Trigonal Nb2S2SeTe from first principles

Nb2S2SeTe was derived from Mo2S2SeTe (P3m1; itself made from MoS2 by substitution) by replacing Mo by Nb.

How was it computed?
The geometry is from PBE+D3(BJ) (VASP, 450 eV cutoff) under symmetry constraints.

Computing times, on virtual CPUs of a shared server
Method | k-points | One run
PBE+D3(BJ) (VASP) | 13×13×3 | 2.2 min on 1 CPU
One run is the wall time to compute the 6-atom cell from scratch, at fixed geometry with those k-points, plus any analysis of its bands, orbitals and charges, which differs between methods.

The density of states is a broadened average over interpolated bands, and can be 20% or more from the value at the Fermi level itself. The formation energy's elemental references include the S8 molecule.

What does the calculation predict?
Formation energy (eV/atom): PBE+D3(BJ) gives −0.881
Volume per atom (Å³): PBE+D3(BJ) gives 20.78
Density of states at E_F (states/eV per atom): PBE+D3(BJ) gives 1.04

It has no band gap in PBE+D3(BJ), and the states at the Fermi level are mainly Nb d.

Where are the atoms?
{"space_group": "P3m1 (No. 156)", "abc_angstrom": [3.396, 3.396, 12.486], "angles": [90, 90, 120], "sites": [["S", "1a", 0, 0, 0.6334], ["S", "1a", 0, 0, 0.8783], ["Se", "1b", 0.3333, 0.6667, 0.1029], ["Nb", "1b", 0.3333, 0.6667, 0.756], ["Nb", "1a", 0, 0, 0.2349], ["Te", "1b", 0.3333, 0.6667, 0.3946]]}